NaBaHgSb (F-43m)

This crystal was derived from NaCaHgSb (F-43m) by replacing Ca by Ba.

We optimised the atoms and lattice with plane-wave r2SCAN in VASP, keeping the symmetry. We then ran the hybrid HSE06 (VASP) on the result.

Computing times, on virtual CPUs of a shared AMD EPYC server
Method | k-points | One run
r2SCAN (VASP) | 7×7×7 | 2.2 min on 1 CPU
r2SCAN+rVV10 (VASP) | 7×7×7 | 4.8 min on 1 CPU
mTASK (VASP) | 7×7×7 | 8.8 min on 1 CPU
HSE06 (VASP) | 4×4×4 | 2.6 min on 6 CPUs
HSEsol (VASP) | 4×4×4 | 2.4 min on 6 CPUs
One run is the wall time to compute the 4-atom cell from scratch, at fixed geometry with those k-points, plus any analysis of its bands, orbitals and charges, which differs between methods.

Spin-orbit coupling is left out of the properties listed below, though the crystal holds Hg and Sb. For the thermal conductivity, force constants were fitted to randomly displaced supercells, with k-meshes of their own, for the phonons' Boltzmann equation with three-phonon, four-phonon and isotope scattering. The crystal is perfect, ordered and at its 0 K volume, and conduction and scattering by electrons are left out. With r2SCAN or PBEsol, half of about 90 measured crystals came within a fifth and nine in ten within a factor of 2, not counting the softest and most anharmonic, for which no value is given. Heat that tunnels between modes is added, by Wigner's formula. Where no program gave Born charges under r2SCAN, PBEsol's were used, which in eleven tests changed a value by up to 4%. Where vibrations are sensitive to thermal motion, as here, PBEsol has typically come out a sixth too low. A random alloy can conduct several times less than an ordered one, and tens of times less if its masses differ widely. A learned potential lacks long-range dipole forces, and is typically 10 to 25% from DFT.

{"space_group": "F-43m (No. 216)", "abc_angstrom": [8.052, 8.052, 8.052], "angles": [90, 90, 90], "sites": [["Na", "4a", 0, 0, 0], ["Ba", "4b", 0, 0, 0.5], ["Sb", "4d", 0.25, 0.25, 0.75], ["Hg", "4c", 0.25, 0.25, 0.25]]}

Band gap (eV): r2SCAN gives 1.13, HSE06 gives 1.24
Formation energy (eV/atom): r2SCAN gives −0.803
Volume per atom (Å³): r2SCAN gives 32.63
Mean lattice thermal conductivity at 300 K (W/(m K)): r2SCAN gives 0.407

In r2SCAN the gap is indirect; the valence edge is mainly Sb p and Hg s; the conduction edge is mainly Hg p and Ba d. mTASK in the program VASP disagrees on the band gap, giving 1.72 eV. Local-orbital PBEsol in the program PySCF disagrees on the band gap, giving 0.73 eV.

At 0 K, PBEsol in the program VASP finds no imaginary vibration at the zone centre.